Computed properties of Sc5SiSe3S (Cm)

This crystal was built from Sc5SiSe4 (I4/m) by replacing 25% of the Se by S in an ordered pattern.

We optimised the atoms and lattice with plane-wave r2SCAN in our DFT code, keeping the symmetry. For comparison we relaxed it with the hybrid HSE06 (our DFT code) and PBEsol (our DFT code).

Computing times, on virtual CPUs of a shared AMD EPYC server
Method | k-points | One run
r2SCAN (our DFT code) | 7×7×7 | 4.1 min on 1 CPU
PBEsol (our DFT code) | 7×7×7 | 2.5 min on 1 CPU
MS1 (VASP) | 7×7×7 | not given
HSE06 (our DFT code) | 7×7×7 | 1.9 min on 12 CPUs
HSE12s (our DFT code) | 7×7×7 | 2.3 min on 12 CPUs
One run is the wall time to compute the 10-atom cell from scratch, at fixed geometry with those k-points, plus any analysis of its bands, orbitals and charges, which differs between methods.

The formation energy's elemental references include the S8 molecule. HSE06 tends to make a metal's bands too wide and its moments too large, so a GGA is often nearer to measurement. The density of states is a broadened average over interpolated bands, and can be 20% or more from the value at the Fermi level itself.

Property | r2SCAN | HSE06 | PBEsol
Formation energy (eV/atom) | −1.736 | −1.681 | −1.600
Volume per atom (Å³) | 19.92 | 19.72 | 19.17
Bulk modulus (GPa) | 87 | n/a | 91
Density of states within 0.4 eV of E_F (states/eV per atom) | 0.45 | 0.37 | 0.44

It has no band gap in r2SCAN, and the states at the Fermi level are mainly Sc d. It has none in HSE06 or HSE12s either.

At 0 K, PBEsol finds no imaginary vibration at the zone centre. Its r2SCAN energy of mixing from Sc5SiSe4 and Sc5SiS4 in the I4/m structure is +7 meV/atom.

The crystal is monoclinic (Cm). Its primitive cell in JSON:
{"lattice_angstrom": [[-4.2949, 4.278, 2.7044], [4.2949, -4.278, 2.7044], [4.3048, 4.2879, -2.7044]], "species": ["Si", "Sc", "Sc", "Sc", "Sc", "Sc", "S", "Se", "Se", "Se"], "fractional": [[0.5028, 0.5004, 0.0032], [0.0027, 0.9905, 0.9932], [0.2111, 0.416, 0.6271], [0.7947, 0.5973, 0.392], [0.5956, 0.2122, 0.8079], [0.3952, 0.7834, 0.1786], [0.0975, 0.6982, 0.7957], [0.9044, 0.3003, 0.2047], [0.3016, 0.0998, 0.4013], [0.6944, 0.9019, 0.5963]]}